Relaxed structures: V6Al2C

In V6Al2C, every V atom was replaced by Ti, Nb, Mo or Hf. Each began in the structure of V6Al2C, and the atoms and the lattice relaxed within its symmetry.

V6Al2C (Immm), relaxed in PBEsol (GPAW):
{"group": "Immm", "cell": {"a": 5.65, "b": 5.877, "c": 6.926}, "sites": [["Al", "4j", 0, 0.5, 0.2358], ["C", "2a", 0, 0, 0], ["V", "4i", 0, 0, 0.2842], ["V", "8n", 0.2419, 0.2567, 0.5]]}

Ti6Al2C (Fm-3m), spin-polarized, relaxed in PBEsol (GPAW):
{"group": "Fm-3m", "cell": {"a": 8.163}, "sites": [["Al", "8c", 0.25, 0.25, 0.25], ["C", "4a", 0, 0, 0], ["Ti", "24e", 0, 0, 0.2556]]}

Nb6Al2C (Immm), held on the lattice of V6Al2C, relaxed in PBEsol (GPAW):
{"group": "Immm", "cell": {"a": 5.651, "b": 5.876, "c": 6.927}, "sites": [["Al", "4j", 0, 0.5, 0.2426], ["C", "2a", 0, 0, 0], ["Nb", "4i", 0, 0, 0.2822], ["Nb", "8n", 0.2483, 0.255, 0.5]]}
